Relaxed structures: SnSi3Ge4

In SnSi3Ge4, every Sn atom was replaced by Zr or Pb. Each began in the structure of SnSi3Ge4, and the atoms and the lattice relaxed within its symmetry.

SnSi3Ge4 (P3m1), relaxed in PBEsol (VASP):
{"group": "P3m1", "cell": {"a": 4.0, "c": 26.424}, "sites": [["Ge", "1a", 0, 0, 0.0467], ["Ge", "1a", 0, 0, 0.3066], ["Ge", "1a", 0, 0, 0.5466], ["Ge", "1a", 0, 0, 0.6944], ["Ge", "1a", 0, 0, 0.7866], ["Ge", "1b", "1/3", "2/3", 0.1664], ["Ge", "1c", "2/3", "1/3", 0.4271], ["Ge", "1c", "2/3", "1/3", 0.9272], ["Si", "1a", 0, 0, 0.4559], ["Si", "1a", 0, 0, 0.9559], ["Si", "1b", "1/3", "2/3", 0.0758], ["Si", "1b", "1/3", "2/3", 0.5758], ["Si", "1b", "1/3", "2/3", 0.6654], ["Si", "1c", "2/3", "1/3", 0.3354], ["Sn", "1a", 0, 0, 0.2071], ["Sn", "1c", "2/3", "1/3", 0.8271]]}
